Relaxed structures: In4TeSe2S

Biaxial strain was applied to In4TeSe2S in the (001) plane. Positive strain is tensile. Indices refer to the conventional cell of the ordered crystal (Fmm2). The atoms and the rest of the lattice relaxed, so that the only stress is the imposed one.

In4TeSe2S (Fmm2), unstable to distortion according to a learned potential, relaxed in r2SCAN (VASP):
{"group": "Fmm2", "cell": {"a": 6.838, "b": 11.66, "c": 11.678}, "sites": [["In", "8b", 0.25, 0.25, 0.2485], ["In", "8d", 0.2483, 0, 0.9931], ["S", "4a", 0, 0, 0.3384], ["Se", "8c", 0, 0.1717, 0.9971], ["Te", "4a", 0, 0, 0.6841]]}

In4TeSe2S (Fmm2), unstable to distortion according to a learned potential, relaxed in PBEsol (VASP):
{"group": "Fmm2", "cell": {"a": 6.74, "b": 11.357, "c": 11.325}, "sites": [["In", "8b", 0.25, 0.25, 0.2517], ["In", "8d", 0.2483, 0, 0.0074], ["S", "4a", 0, 0, 0.6687], ["Se", "8c", 0, 0.1783, 0.0019], ["Te", "4a", 0, 0, 0.3094]]}

In4TeSe2S (Fmm2), unstable to distortion according to a learned potential, relaxed in PBE (CP2K):
{"group": "Fmm2", "cell": {"a": 6.918, "b": 11.808, "c": 11.78}, "sites": [["In", "8b", 0.25, 0.25, 0.252], ["In", "8d", 0.2486, 0, 0.0066], ["S", "4a", 0, 0, 0.6615], ["Se", "8c", 0, 0.172, 0.0033], ["Te", "4a", 0, 0, 0.3146]]}

In4TeSe2S (Fmm2), -1% biaxial strain in the (001) plane, relaxed in r2SCAN (VASP):
{"group": "Fmm2", "cell": {"a": 6.77, "b": 11.543, "c": 11.775}, "sites": [["In", "8b", 0.25, 0.25, 0.2491], ["In", "8d", 0.2486, 0, 0.0072], ["S", "4a", 0, 0, 0.662], ["Se", "8c", 0, 0.1738, 0.0041], ["Te", "4a", 0, 0, 0.317]]}

In4TeSe2S (Fmm2), -1% biaxial strain in the (001) plane, relaxed in PBEsol (VASP):
{"group": "Fmm2", "cell": {"a": 6.673, "b": 11.244, "c": 11.406}, "sites": [["In", "8b", 0.25, 0.25, 0.2507], ["In", "8d", 0.2485, 0, 0.0076], ["S", "4a", 0, 0, 0.6689], ["Se", "8c", 0, 0.1805, 0.0023], ["Te", "4a", 0, 0, 0.3101]]}

In4TeSe2S (Fmm2), -1% biaxial strain in the (001) plane, relaxed in PBE (CP2K):
{"group": "Fmm2", "cell": {"a": 6.849, "b": 11.691, "c": 11.871}, "sites": [["In", "8b", 0.25, 0.25, 0.2497], ["In", "8d", 0.2487, 0, 0.993], ["S", "4a", 0, 0, 0.3382], ["Se", "8c", 0, 0.1742, 0.996], ["Te", "4a", 0, 0, 0.6844]]}

In4TeSe2S (Fmm2), -2% biaxial strain in the (001) plane, relaxed in r2SCAN (VASP):
{"group": "Fmm2", "cell": {"a": 6.701, "b": 11.427, "c": 11.883}, "sites": [["In", "8b", 0.25, 0.25, 0.2472], ["In", "8d", 0.2489, 0, 0.0075], ["S", "4a", 0, 0, 0.6621], ["Se", "8c", 0, 0.176, 0.0052], ["Te", "4a", 0, 0, 0.3182]]}

In4TeSe2S (Fmm2), -2% biaxial strain in the (001) plane, relaxed in PBEsol (VASP):
{"group": "Fmm2", "cell": {"a": 6.605, "b": 11.13, "c": 11.498}, "sites": [["In", "8b", 0.25, 0.25, 0.2497], ["In", "8d", 0.2489, 0, 0.0077], ["S", "4a", 0, 0, 0.669], ["Se", "8c", 0, 0.1827, 0.0028], ["Te", "4a", 0, 0, 0.3108]]}

In4TeSe2S (Fmm2), -2% biaxial strain in the (001) plane, relaxed in PBE (CP2K):
{"group": "Fmm2", "cell": {"a": 6.779, "b": 11.572, "c": 11.973}, "sites": [["In", "8b", 0.25, 0.25, 0.2515], ["In", "8d", 0.249, 0, 0.9927], ["S", "4a", 0, 0, 0.338], ["Se", "8c", 0, 0.1764, 0.9951], ["Te", "4a", 0, 0, 0.6834]]}

In4TeSe2S (Fmm2), -3% biaxial strain in the (001) plane, relaxed in r2SCAN (VASP):
{"group": "Fmm2", "cell": {"a": 6.633, "b": 11.31, "c": 11.998}, "sites": [["In", "8b", 0.25, 0.25, 0.2542], ["In", "8d", 0.2493, 0, 0.9923], ["S", "4a", 0, 0, 0.338], ["Se", "8c", 0, 0.1781, 0.9941], ["Te", "4a", 0, 0, 0.6808]]}

In4TeSe2S (Fmm2), -3% biaxial strain in the (001) plane, relaxed in PBEsol (VASP):
{"group": "Fmm2", "cell": {"a": 6.538, "b": 11.017, "c": 11.598}, "sites": [["In", "8b", 0.25, 0.25, 0.2485], ["In", "8d", 0.2492, 0, 0.0078], ["S", "4a", 0, 0, 0.6689], ["Se", "8c", 0, 0.1849, 0.0033], ["Te", "4a", 0, 0, 0.3117]]}

In4TeSe2S (Fmm2), -3% biaxial strain in the (001) plane, relaxed in PBE (CP2K):
{"group": "Fmm2", "cell": {"a": 6.71, "b": 11.454, "c": 12.091}, "sites": [["In", "8b", 0.25, 0.25, 0.2467], ["In", "8d", 0.2493, 0, 0.0076], ["S", "4a", 0, 0, 0.6621], ["Se", "8c", 0, 0.1785, 0.0058], ["Te", "4a", 0, 0, 0.3179]]}

In4TeSe2S (Fmm2), -3% biaxial strain in the (001) plane, other dimensions held, relaxed in r2SCAN (VASP):
{"group": "Fmm2", "cell": {"a": 6.633, "b": 11.31, "c": 11.678}, "sites": [["In", "8b", 0.25, 0.25, 0.2502], ["In", "8d", 0.2488, 0, 0.9928], ["S", "4a", 0, 0, 0.3351], ["Se", "8c", 0, 0.1784, 0.9968], ["Te", "4a", 0, 0, 0.6855]]}

In4TeSe2S (Fmm2), -3% biaxial strain in the (001) plane, other dimensions held, relaxed in PBEsol (VASP):
{"group": "Fmm2", "cell": {"a": 6.538, "b": 11.017, "c": 11.325}, "sites": [["In", "8b", 0.25, 0.25, 0.2503], ["In", "8d", 0.2488, 0, 0.0078], ["S", "4a", 0, 0, 0.6722], ["Se", "8c", 0, 0.1853, 0.0019], ["Te", "4a", 0, 0, 0.3078]]}

In4TeSe2S (Fmm2), -3% biaxial strain in the (001) plane, other dimensions held, relaxed in PBE (CP2K):
{"group": "Fmm2", "cell": {"a": 6.71, "b": 11.454, "c": 11.779}, "sites": [["In", "8b", 0.25, 0.25, 0.2502], ["In", "8d", 0.2489, 0, 0.0071], ["S", "4a", 0, 0, 0.665], ["Se", "8c", 0, 0.1788, 0.0035], ["Te", "4a", 0, 0, 0.3133]]}
